Relaxed structures: IrPd2NiGe2

Films of IrPd2NiGe2 with (001) faces were cut to different thicknesses. Each has the bulk's composition, and bare surfaces. The in-plane lattice was held at the bulk's, and all atoms relaxed.

IrPd2NiGe2 (P-4m2), relaxed in PBEsol (VASP):
{"group": "P-4m2", "cell": {"a": 3.673, "c": 6.356}, "sites": [["Ge", "2g", 0, 0.5, 0.7502], ["Ir", "1a", 0, 0, 0], ["Ni", "1b", 0.5, 0.5, 0], ["Pd", "2g", 0, 0.5, 0.3694]]}

The (001) surface of IrPd2NiGe2 (P-4m2), 6.4 Å film, relaxed in PBEsol (VASP):
6
Lattice="3.6726 0 0 0 3.6726 0 0 0 17.6959" pbc="T T F"
Pd 1.836 0 6.731
Ge 0 1.836 7.155
Ir 0 0 8.848
Ni 1.836 1.836 8.848
Ge 1.836 0 10.541
Pd 0 1.836 10.965

The (001) surface of IrPd2NiGe2 (P-4m2), 12.7 Å film, relaxed in PBEsol (VASP):
12
Lattice="3.6726 0 0 0 3.6726 0 0 0 24.052" pbc="T T F"
Pd 1.836 0 6.739
Ge 0 1.836 7.164
Ir 0 0 8.85
Ni 1.836 1.836 8.843
Ge 1.836 0 10.436
Pd 0 1.836 11.2
Pd 1.836 0 12.852
Ge 0 1.836 13.616
Ir 0 0 15.202
Ni 1.836 1.836 15.209
Ge 1.836 0 16.888
Pd 0 1.836 17.313

The (001) surface of IrPd2NiGe2 (P-4m2), 19.1 Å film, relaxed in PBEsol (VASP):
18
Lattice="3.6726 0 0 0 3.6726 0 0 0 30.4081" pbc="T T F"
Pd 1.836 0 6.735
Ge 0 1.836 7.155
Ir 0 0 8.845
Ni 1.836 1.836 8.838
Ge 1.836 0 10.431
Pd 0 1.836 11.199
Pd 1.836 0 12.854
Ge 0 1.836 13.614
Ir 0 0 15.204
Ni 1.836 1.836 15.204
Ge 1.836 0 16.794
Pd 0 1.836 17.554
Pd 1.836 0 19.209
Ge 0 1.836 19.977
Ir 0 0 21.563
Ni 1.836 1.836 21.57
Ge 1.836 0 23.253
Pd 0 1.836 23.673
